Relaxed structures: Zr6C5N

In Zr6C5N, every Zr atom was replaced by Ti or Hf. Each began in the structure of Zr6C5N, and the atoms and the lattice relaxed within its symmetry.

Ti6C5N (P-3m1), relaxed in PBEsol (VASP):
{"group": "P-3m1", "cell": {"a": 3.029, "c": 14.81}, "sites": [["C", "1b", 0, 0, 0.5], ["C", "2d", "1/3", "2/3", 0.1643], ["C", "2d", "1/3", "2/3", 0.6676], ["N", "1a", 0, 0, 0], ["Ti", "2c", 0, 0, 0.2503], ["Ti", "2d", "1/3", "2/3", 0.4167], ["Ti", "2d", "1/3", "2/3", 0.916]]}

Hf6C5N (P-3m1), relaxed in PBEsol (VASP):
{"group": "P-3m1", "cell": {"a": 3.248, "c": 15.87}, "sites": [["C", "1b", 0, 0, 0.5], ["C", "2d", "1/3", "2/3", 0.163], ["C", "2d", "1/3", "2/3", 0.668], ["Hf", "2c", 0, 0, 0.2507], ["Hf", "2d", "1/3", "2/3", 0.4168], ["Hf", "2d", "1/3", "2/3", 0.9151], ["N", "1a", 0, 0, 0]]}

Ti6C5N (P-3m1), held on the lattice of Zr6C5N, relaxed in r2SCAN (VASP):
{"group": "P-3m1", "cell": {"a": 3.322, "c": 16.241}, "sites": [["C", "1b", 0, 0, 0.5], ["C", "2d", "1/3", "2/3", 0.1622], ["C", "2d", "1/3", "2/3", 0.6685], ["N", "1a", 0, 0, 0], ["Ti", "2c", 0, 0, 0.2538], ["Ti", "2d", "1/3", "2/3", 0.4181], ["Ti", "2d", "1/3", "2/3", 0.9126]]}

Ti6C5N (P-3m1), held on the lattice of Zr6C5N, relaxed in PBEsol (VASP):
{"group": "P-3m1", "cell": {"a": 3.294, "c": 16.098}, "sites": [["C", "1b", 0, 0, 0.5], ["C", "2d", "1/3", "2/3", 0.163], ["C", "2d", "1/3", "2/3", 0.6681], ["N", "1a", 0, 0, 0], ["Ti", "2c", 0, 0, 0.2531], ["Ti", "2d", "1/3", "2/3", 0.4178], ["Ti", "2d", "1/3", "2/3", 0.913]]}
